Relaxed structures: InAl2

In InAl2, every In atom was replaced by Mg or Ga. Each began in the structure of InAl2, and the atoms and the lattice relaxed within its symmetry.

InAl2 (Cmcm), unstable to distortion according to a learned potential, relaxed in PBE (VASP):
{"group": "Cmcm", "cell": {"a": 4.089, "b": 14.69, "c": 4.181}, "sites": [["Al", "4c", 0, 0.2514, 0.25], ["Al", "4c", 0, 0.3812, 0.75], ["In", "4c", 0, 0.0789, 0.75]]}

InAl2 (Cmcm), unstable to distortion according to a learned potential, relaxed in vdW-DF-cx (SIESTA):
{"group": "Cmcm", "cell": {"a": 4.086, "b": 14.479, "c": 4.176}, "sites": [["Al", "4c", 0, 0.2515, 0.25], ["Al", "4c", 0, 0.3849, 0.75], ["In", "4c", 0, 0.0785, 0.75]]}

MgAl2 (Cmcm), relaxed in r2SCAN (VASP):
{"group": "Cmcm", "cell": {"a": 4.151, "b": 12.474, "c": 4.127}, "sites": [["Al", "4c", 0, 0.2502, 0.75], ["Al", "4c", 0, 0.411, 0.25], ["Mg", "4c", 0, 0.0851, 0.25]]}

GaAl2 (Cmcm), relaxed in r2SCAN (VASP):
{"group": "Cmcm", "cell": {"a": 3.891, "b": 12.421, "c": 4.03}, "sites": [["Al", "4c", 0, 0.249, 0.25], ["Al", "4c", 0, 0.4171, 0.75], ["Ga", "4c", 0, 0.0882, 0.75]]}

GaAl2 (Cmcm), relaxed in PBE (VASP):
{"group": "Cmcm", "cell": {"a": 3.937, "b": 12.586, "c": 4.135}, "sites": [["Al", "4c", 0, 0.2491, 0.25], ["Al", "4c", 0, 0.4166, 0.75], ["Ga", "4c", 0, 0.0868, 0.75]]}

MgAl2 (Cmcm), held on the lattice of InAl2, relaxed in r2SCAN (VASP):
{"group": "Cmcm", "cell": {"a": 4.056, "b": 14.327, "c": 4.149}, "sites": [["Al", "4c", 0, 0.2536, 0.25], ["Al", "4c", 0, 0.3877, 0.75], ["Mg", "4c", 0, 0.0813, 0.75]]}

MgAl2 (Cmcm), held on the lattice of InAl2, relaxed in PBE (VASP):
{"group": "Cmcm", "cell": {"a": 4.089, "b": 14.688, "c": 4.181}, "sites": [["Al", "4c", 0, 0.2539, 0.25], ["Al", "4c", 0, 0.3863, 0.75], ["Mg", "4c", 0, 0.0799, 0.75]]}
